Relaxed structures: LiCu2P2

In LiCu2P2, every Li atom was replaced by Ca or Zn. Each began in the structure of LiCu2P2, and the atoms and the lattice relaxed within its symmetry.

LiCu2P2 (I4/mmm), relaxed in PBEsol (VASP):
{"group": "I4/mmm", "cell": {"a": 3.841, "c": 9.441}, "sites": [["Cu", "4d", 0, 0.5, 0.25], ["Li", "2a", 0, 0, 0], ["P", "4e", 0, 0, 0.3867]]}

LiCu2P2 (I4/mmm), relaxed in PBE+D3(BJ) (GPAW):
{"group": "I4/mmm", "cell": {"a": 3.828, "c": 9.468}, "sites": [["Cu", "4d", 0, 0.5, 0.25], ["Li", "2a", 0, 0, 0], ["P", "4e", 0, 0, 0.3879]]}

CaCu2P2 (I4/mmm), relaxed in PBE+D3(BJ) (GPAW):
{"group": "I4/mmm", "cell": {"a": 3.959, "c": 9.695}, "sites": [["Ca", "2a", 0, 0, 0], ["Cu", "4d", 0, 0.5, 0.25], ["P", "4e", 0, 0, 0.3825]]}

ZnCu2P2 (I4/mmm), unstable to distortion according to a learned potential, relaxed in PBE+D3(BJ) (GPAW):
{"group": "I4/mmm", "cell": {"a": 3.879, "c": 9.492}, "sites": [["Cu", "4d", 0, 0.5, 0.25], ["P", "4e", 0, 0, 0.3864], ["Zn", "2a", 0, 0, 0]]}

ZnCu2P2 (I4/mmm), held on the lattice of LiCu2P2, relaxed in PBEsol (VASP):
{"group": "I4/mmm", "cell": {"a": 3.841, "c": 9.441}, "sites": [["Cu", "4d", 0, 0.5, 0.25], ["P", "4e", 0, 0, 0.386], ["Zn", "2a", 0, 0, 0]]}

ZnCu2P2 (I4/mmm), held on the lattice of LiCu2P2, relaxed in PBE+D3(BJ) (GPAW):
{"group": "I4/mmm", "cell": {"a": 3.828, "c": 9.468}, "sites": [["Cu", "4d", 0, 0.5, 0.25], ["P", "4e", 0, 0, 0.3871], ["Zn", "2a", 0, 0, 0]]}
